Relaxed structures: LaRh2GaGe

In LaRh2GaGe, one Ga atom in 5 was replaced by Si, Cu or In. All runs used one cell of 25 atoms, in which the atoms and the lattice relaxed.

LaRh2GaGe (I4mm), relaxed in PBEsol:
{"group": "I4mm", "cell": {"a": 4.2, "c": 10.366}, "sites": [["Ga", "2a", 0, 0, 0.6279], ["Ge", "2a", 0, 0, 0.3714], ["La", "2a", 0, 0, 0.9994], ["Rh", "4b", 0, 0.5, 0.2528]]}

LaRh2GaGe (I4mm), relaxed in HSE06:
{"group": "I4mm", "cell": {"a": 4.239, "c": 10.385}, "sites": [["Ga", "2a", 0, 0, 0.6306], ["Ge", "2a", 0, 0, 0.3684], ["La", "2a", 0, 0, 0.9991], ["Rh", "4b", 0, 0.5, 0.2531]]}

LaRh2GaGe (I4mm), relaxed in HISS:
{"group": "I4mm", "cell": {"a": 4.237, "c": 10.316}, "sites": [["Ga", "2a", 0, 0, 0.6313], ["Ge", "2a", 0, 0, 0.3675], ["La", "2a", 0, 0, 0.9994], ["Rh", "4b", 0, 0.5, 0.2531]]}

Si substituting for Ga in LaRh2GaGe (I4mm), 1 in 5, relaxed in r2SCAN:
{"group": "I4", "cell": {"a": 9.446, "c": 10.455}, "sites": [["Ga", "8c", 0.0994, 0.2995, 0.6702], ["Ge", "2a", 0, 0, 0.425], ["Ge", "8c", 0.0997, 0.2993, 0.9303], ["La", "2a", 0, 0, 0.7999], ["La", "8c", 0.1, 0.2992, 0.3002], ["Rh", "4b", 0, 0.5, 0.0476], ["Rh", "8c", 0.0977, 0.8041, 0.0522], ["Rh", "8c", 0.1004, 0.8008, 0.546], ["Si", "2a", 0, 0, 0.163]]}

Si substituting for Ga in LaRh2GaGe (I4mm), 1 in 5, relaxed in PBEsol:
{"group": "I4", "cell": {"a": 9.359, "c": 10.371}, "sites": [["Ga", "8c", 0.0992, 0.2992, 0.6725], ["Ge", "2a", 0, 0, 0.422], ["Ge", "8c", 0.0997, 0.2991, 0.9287], ["La", "2a", 0, 0, 0.8002], ["La", "8c", 0.0999, 0.2994, 0.3001], ["Rh", "4b", 0, 0.5, 0.0475], ["Rh", "8c", 0.098, 0.8036, 0.0522], ["Rh", "8c", 0.1003, 0.8011, 0.5456], ["Si", "2a", 0, 0, 0.1652]]}

Si substituting for Ga in LaRh2GaGe (I4mm), 1 in 5, relaxed in HSE06:
{"group": "I4", "cell": {"a": 9.424, "c": 10.418}, "sites": [["Ga", "8c", 0.0994, 0.2995, 0.6699], ["Ge", "2a", 0, 0, 0.4258], ["Ge", "8c", 0.0996, 0.2991, 0.9311], ["La", "2a", 0, 0, 0.7998], ["La", "8c", 0.1001, 0.2988, 0.3004], ["Rh", "4b", 0, 0.5, 0.0472], ["Rh", "8c", 0.0975, 0.8044, 0.052], ["Rh", "8c", 0.1005, 0.8007, 0.5455], ["Si", "2a", 0, 0, 0.1629]]}

Si substituting for Ga in LaRh2GaGe (I4mm), 1 in 5, relaxed in HISS:
{"group": "I4", "cell": {"a": 9.418, "c": 10.358}, "sites": [["Ga", "8c", 0.0995, 0.2996, 0.6693], ["Ge", "2a", 0, 0, 0.4271], ["Ge", "8c", 0.0996, 0.2992, 0.9318], ["La", "2a", 0, 0, 0.7992], ["La", "8c", 0.1002, 0.2988, 0.3003], ["Rh", "4b", 0, 0.5, 0.0472], ["Rh", "8c", 0.0975, 0.8045, 0.0519], ["Rh", "8c", 0.1006, 0.8005, 0.5457], ["Si", "2a", 0, 0, 0.1621]]}

Cu substituting for Ga in LaRh2GaGe (I4mm), 1 in 5, relaxed in r2SCAN:
{"group": "I4", "cell": {"a": 9.496, "c": 10.334}, "sites": [["Cu", "2a", 0, 0, 0.1909], ["Ga", "8c", 0.1011, 0.3006, 0.6677], ["Ge", "2a", 0, 0, 0.4263], ["Ge", "8c", 0.1, 0.3001, 0.9318], ["La", "2a", 0, 0, 0.8008], ["La", "8c", 0.0996, 0.2966, 0.2983], ["Rh", "4b", 0, 0.5, 0.0467], ["Rh", "8c", 0.0987, 0.8004, 0.547], ["Rh", "8c", 0.0987, 0.8027, 0.047]]}

Cu substituting for Ga in LaRh2GaGe (I4mm), 1 in 5, relaxed in PBEsol:
{"group": "I4", "cell": {"a": 9.395, "c": 10.272}, "sites": [["Cu", "2a", 0, 0, 0.1929], ["Ga", "8c", 0.1014, 0.3012, 0.6703], ["Ge", "2a", 0, 0, 0.4257], ["Ge", "8c", 0.0998, 0.2999, 0.929], ["La", "2a", 0, 0, 0.7986], ["La", "8c", 0.0997, 0.2962, 0.2982], ["Rh", "4b", 0, 0.5, 0.0463], ["Rh", "8c", 0.0982, 0.8038, 0.0473], ["Rh", "8c", 0.099, 0.7999, 0.5474]]}

Cu substituting for Ga in LaRh2GaGe (I4mm), 1 in 5, relaxed in HSE06:
{"group": "I4", "cell": {"a": 9.498, "c": 10.283}, "sites": [["Cu", "2a", 0, 0, 0.1893], ["Ga", "8c", 0.1005, 0.3003, 0.6675], ["Ge", "2a", 0, 0, 0.4281], ["Ge", "8c", 0.1002, 0.3005, 0.933], ["La", "2a", 0, 0, 0.8031], ["La", "8c", 0.0995, 0.2969, 0.2988], ["Rh", "4b", 0, 0.5, 0.0463], ["Rh", "8c", 0.0988, 0.8005, 0.5468], ["Rh", "8c", 0.0999, 0.8004, 0.0452]]}

Cu substituting for Ga in LaRh2GaGe (I4mm), 1 in 5, relaxed in HISS:
{"group": "I4", "cell": {"a": 9.5, "c": 10.212}, "sites": [["Cu", "2a", 0, 0, 0.1881], ["Ga", "8c", 0.1001, 0.2999, 0.6671], ["Ge", "2a", 0, 0, 0.429], ["Ge", "8c", 0.1003, 0.3007, 0.9341], ["La", "2a", 0, 0, 0.8042], ["La", "8c", 0.0992, 0.2968, 0.2985], ["Rh", "4b", 0, 0.5, 0.0466], ["Rh", "8c", 0.0988, 0.8007, 0.5468], ["Rh", "8c", 0.1006, 0.799, 0.0446]]}

In substituting for Ga in LaRh2GaGe (I4mm), 1 in 5, relaxed in r2SCAN:
{"group": "I4", "cell": {"a": 9.534, "c": 10.516}, "sites": [["Ga", "8c", 0.1011, 0.3011, 0.6692], ["Ge", "2a", 0, 0, 0.4407], ["Ge", "8c", 0.1013, 0.3018, 0.9295], ["In", "2a", 0, 0, 0.1777], ["La", "2a", 0, 0, 0.8007], ["La", "8c", 0.1012, 0.305, 0.303], ["Rh", "4b", 0, 0.5, 0.0471], ["Rh", "8c", 0.1002, 0.7987, 0.5497], ["Rh", "8c", 0.1025, 0.7948, 0.0399]]}

In substituting for Ga in LaRh2GaGe (I4mm), 1 in 5, relaxed in PBEsol:
{"group": "I4", "cell": {"a": 9.44, "c": 10.442}, "sites": [["Ga", "8c", 0.1014, 0.3014, 0.6715], ["Ge", "2a", 0, 0, 0.4398], ["Ge", "8c", 0.1013, 0.302, 0.9273], ["In", "2a", 0, 0, 0.1796], ["La", "2a", 0, 0, 0.8002], ["La", "8c", 0.1011, 0.3046, 0.3029], ["Rh", "4b", 0, 0.5, 0.0469], ["Rh", "8c", 0.1003, 0.7984, 0.5499], ["Rh", "8c", 0.1023, 0.7951, 0.0396]]}

In substituting for Ga in LaRh2GaGe (I4mm), 1 in 5, relaxed in HSE06:
{"group": "I4", "cell": {"a": 9.524, "c": 10.465}, "sites": [["Ga", "8c", 0.1013, 0.3013, 0.6685], ["Ge", "2a", 0, 0, 0.4416], ["Ge", "8c", 0.1011, 0.3016, 0.9306], ["In", "2a", 0, 0, 0.1785], ["La", "2a", 0, 0, 0.8004], ["La", "8c", 0.101, 0.305, 0.3032], ["Rh", "4b", 0, 0.5, 0.0465], ["Rh", "8c", 0.1002, 0.7988, 0.549], ["Rh", "8c", 0.1022, 0.7956, 0.0399]]}

In substituting for Ga in LaRh2GaGe (I4mm), 1 in 5, relaxed in HISS:
{"group": "I4", "cell": {"a": 9.521, "c": 10.392}, "sites": [["Ga", "8c", 0.1012, 0.3012, 0.6678], ["Ge", "2a", 0, 0, 0.4421], ["Ge", "8c", 0.101, 0.3015, 0.9316], ["In", "2a", 0, 0, 0.1784], ["La", "2a", 0, 0, 0.8002], ["La", "8c", 0.1009, 0.305, 0.3027], ["Rh", "4b", 0, 0.5, 0.0465], ["Rh", "8c", 0.1001, 0.7989, 0.5489], ["Rh", "8c", 0.1022, 0.7957, 0.0401]]}
